Relaxed structures: MnSn2O2Cl2

Sheets with different numbers of (001) layers were taken from layered MnSn2O2Cl2, stacked as in the bulk. Indices refer to the conventional cell of the ordered crystal (C2/m). Each sheet stands free in vacuum, and its atoms and in-plane lattice relaxed.

MnSn2O2Cl2 (C2/m), spin-polarized, not the ground state, relaxed in rVV10:
{"group": "C2/m", "cell": {"a": 12.025, "b": 3.699, "c": 7.732, "beta": 124.25}, "sites": [["Cl", "4i", 0.0748, 0.5, 0.2863], ["Mn", "2a", 0, 0, 0], ["O", "4i", 0.1904, 0, 0.0617], ["Sn", "4i", 0.1835, 0, 0.7641]]}

A sheet of MnSn2O2Cl2 (C2/m), 1 layer, spin-polarized, not the ground state, relaxed in r2SCAN+rVV10:
7
Lattice="6.2727 0.0588 0 -1.0514 3.418 0 0 0 16.6601" pbc="T T F"
Cl -0.226 1.801 6.552
Sn 3.083 0.948 6.858
O 3.246 2.869 7.958
Mn 0 0 8.33
O 1.975 0.608 8.702
Sn 2.139 2.529 9.802
Cl 5.447 1.676 10.108

A sheet of MnSn2O2Cl2 (C2/m), 1 layer, spin-polarized, not the ground state, relaxed in rVV10:
7
Lattice="6.2742 0.01 0 -1.0791 3.508 0 0 0 16.6601" pbc="T T F"
Cl -0.191 1.861 6.515
Sn 3.062 0.942 6.821
O 3.248 2.919 7.937
Mn 0 0 8.33
O 1.947 0.599 8.723
Sn 2.133 2.576 9.839
Cl 5.386 1.657 10.146

A sheet of MnSn2O2Cl2 (C2/m), 2 layers, spin-polarized, not the ground state, relaxed in r2SCAN+rVV10:
14
Lattice="6.2799 0.06 0 -1.052 3.4199 0 0 0 23.0519" pbc="T T F"
Cl -0.162 1.822 6.513
Sn 3.157 0.971 6.816
O 3.324 2.894 7.912
Mn 0.067 0.02 8.283
O 2.039 0.627 8.653
Sn 2.2 2.548 9.761
Cl 5.547 1.706 10.083
Cl 1.796 0.552 12.969
Sn 4.091 3.13 13.291
O 5.304 1.632 14.399
Mn 0.997 2.178 14.769
O 2.967 2.784 15.14
Sn 4.186 1.288 16.236
Cl 1.225 0.377 16.539

A sheet of MnSn2O2Cl2 (C2/m), 2 layers, spin-polarized, not the ground state, relaxed in rVV10:
14
Lattice="6.2841 0.0064 0 -1.0828 3.5201 0 0 0 23.0519" pbc="T T F"
Cl -0.203 1.864 6.503
Sn 3.061 0.942 6.816
O 3.25 2.926 7.92
Mn 5.191 3.523 8.3
O 1.93 0.594 8.705
Sn 2.107 2.575 9.833
Cl 5.407 1.663 10.15
Cl 1.922 0.591 12.902
Sn 4.139 3.2 13.219
O 5.399 1.661 14.346
Mn 1.055 2.251 14.752
O 2.995 2.848 15.132
Sn 4.268 1.313 16.236
Cl 1.248 0.384 16.549
